Trigonal BiMn2PO6 from first principles

BiMn2PO6 was derived from BiMn2SbO6 (R3; itself made from BiFeO3 by substitution) by replacing Sb by P.

PBE: plane-wave DFT (VASP), gave the structure

Computing times, on virtual CPUs of a shared server
Method | k-points | One run
PBE (VASP) | 5×5×5 | 3.9 min on 2 CPUs
One run is the wall time to compute the 10-atom cell from scratch, at fixed geometry with those k-points, plus any analysis of its bands, orbitals and charges, which differs between methods.

PBE often misses the gap of magnetic compounds like this one. The formation energy's elemental references include antiferromagnetic fcc Mn and orthorhombic P. Bulk BiMn2PO6 was computed with parallel spins. At its relaxed geometry under PBE, one antiparallel start ends about 250 meV per magnetic atom higher, and no other order was tried.

data_BiMn2PO6
_symmetry_space_group_name_H-M 'R3m'
_symmetry_Int_Tables_number 160
_cell_length_a 5.559
_cell_length_b 5.559
_cell_length_c 14.938
_cell_angle_alpha 90
_cell_angle_beta 90
_cell_angle_gamma 120
loop_
_atom_site_label
_atom_site_fract_x
_atom_site_fract_y
_atom_site_fract_z
O1 0.3143 0.1571 0.1133
O2 0.1848 0.3695 0.2762
Mn1 0 0 0.2014
Mn2 0 0 0.7291
P1 0 0 0.5501
Bi1 0 0 0.0049

Bi has 3 O at 2.22 Å; P has 3 O at 1.68 Å.

Property | PBE
Formation energy (eV/atom) | −1.472
Spin moment per atom (μB) | 0.80
Volume per atom (Å³) | 13.33

It has no band gap in PBE. The machine-learned potential CHGNet 0.3.0 has no result, as it relaxes the crystal to another structure.